Monoclinic Na2GeSeTe from first principles

This crystal was built from K2SnSeTe (P21/m) by replacing Sn by Ge, then replacing K by Rb, then replacing Rb by Na.

Structure relaxed by r2SCAN in our DFT code. Also run on that structure: the hybrid HSE06 (VASP). Relaxed separately: PBEsol (our DFT code).

Computing times, on virtual CPUs of a shared Intel Xeon server
Method | k-points | One run
r2SCAN (our DFT code) | 3×7×3 | 1.9 min on 1 CPU
PBEsol (our DFT code) | 3×7×3 | 80 s on 1 CPU
LAK (VASP) | 3×7×3 | not given
SCAN+rVV10 (VASP) | 3×7×3 | not given
revM06 (VASP) | 2×4×2 | not given
HSE06 (VASP) | 2×4×2 | not given
One run is the wall time to compute the 10-atom cell from scratch, at fixed geometry with those k-points, plus any analysis of its bands, orbitals and charges, which differs between methods.

Spin-orbit coupling is left out of the properties listed below, though the crystal holds Te.

The crystal is monoclinic (P21/m). Its primitive cell in JSON:
{"lattice_angstrom": [[8.2164, 0.0, 0.0117], [0.0, 4.1188, 0.0], [-1.8358, 0.0, 8.6352]], "species": ["Na", "Na", "Na", "Na", "Se", "Se", "Ge", "Ge", "Te", "Te"], "fractional": [[0.1405, 0.75, 0.4095], [0.8595, 0.25, 0.5905], [0.3016, 0.75, 0.8898], [0.6984, 0.25, 0.1102], [0.7799, 0.75, 0.3453], [0.2201, 0.25, 0.6547], [0.4964, 0.75, 0.3795], [0.5036, 0.25, 0.6205], [0.6702, 0.75, 0.818], [0.3298, 0.25, 0.182]]}

Property | r2SCAN | HSE06 | PBEsol
Band gap (eV) | 1.05 | 1.27 | 0.81
Formation energy (eV/atom) | −0.773 | n/a | −0.638
Volume per atom (Å³) | 29.23 | n/a | 28.78
Bulk modulus (GPa) | n/a | n/a | 20

In r2SCAN the gap is indirect; the valence edge is mainly Te p and Ge s. revM06 typically makes a semiconductor's gap 1.3 eV too wide. The hybrid revM06 in the program VASP disagrees on the band gap, giving 2.72 eV.

At 0 K, r2SCAN finds no imaginary vibration at the zone centre, though the machine-learned potential SevenNet-0 finds it unstable, with imaginary vibration at the zone centre (down to 27i cm⁻¹).